Relaxed structures: HfC

One point defect at a time was put into HfC: C vacancy; Hf vacancy; Cu interstitial. The perfect cell has 32 atoms. Its lattice was held, and the atoms relaxed.

A neutral C vacancy in HfC (P63/mmc), 32-atom cell, relaxed in PBE (VASP):
{"group": "P-6m2", "cell": {"a": 7.699, "c": 9.267}, "sites": [["C", "1b", 0, 0, 0.5], ["C", "2i", "2/3", "1/3", 0.249], ["C", "3j", 0.0067, 0.5034, 0], ["C", "3k", 0.0009, 0.5005, 0.5], ["C", "6n", 0.1647, 0.3293, 0.2479], ["Hf", "1e", "2/3", "1/3", 0], ["Hf", "1f", "2/3", "1/3", 0.5], ["Hf", "2g", 0, 0, 0.2604], ["Hf", "3j", 0.1674, 0.3349, 0], ["Hf", "3k", 0.1689, 0.3378, 0.5], ["Hf", "6n", 0.5004, 0.0009, 0.2497]]}

A neutral Hf vacancy in HfC (P63/mmc), 32-atom cell, relaxed in PBE (VASP):
{"group": "P-6m2", "cell": {"a": 7.699, "c": 9.267}, "sites": [["C", "1e", "2/3", "1/3", 0], ["C", "1f", "2/3", "1/3", 0.5], ["C", "2g", 0, 0, 0.2649], ["C", "3j", 0.1779, 0.3557, 0], ["C", "3k", 0.168, 0.336, 0.5], ["C", "6n", 0.5008, 0.0016, 0.2508], ["Hf", "1b", 0, 0, 0.5], ["Hf", "2i", "2/3", "1/3", 0.2521], ["Hf", "3j", 0.5012, 0.0023, 0], ["Hf", "3k", 0.0038, 0.5019, 0.5], ["Hf", "6n", 0.1634, 0.3268, 0.2428]]}

A neutral Cu interstitial in HfC (P63/mmc), 32-atom cell, relaxed in PBE (VASP):
{"group": "P-3m1", "cell": {"a": 7.699, "c": 9.267}, "sites": [["C", "2d", "1/3", "2/3", 0.1265], ["C", "2d", "1/3", "2/3", 0.627], ["C", "6i", 0.1652, 0.3303, 0.8749], ["C", "6i", 0.1672, 0.3344, 0.3763], ["Cu", "1a", 0, 0, 0], ["Hf", "2d", "1/3", "2/3", 0.381], ["Hf", "2d", "1/3", "2/3", 0.8757], ["Hf", "6i", 0.1663, 0.3325, 0.6255], ["Hf", "6i", 0.1719, 0.3438, 0.13]]}
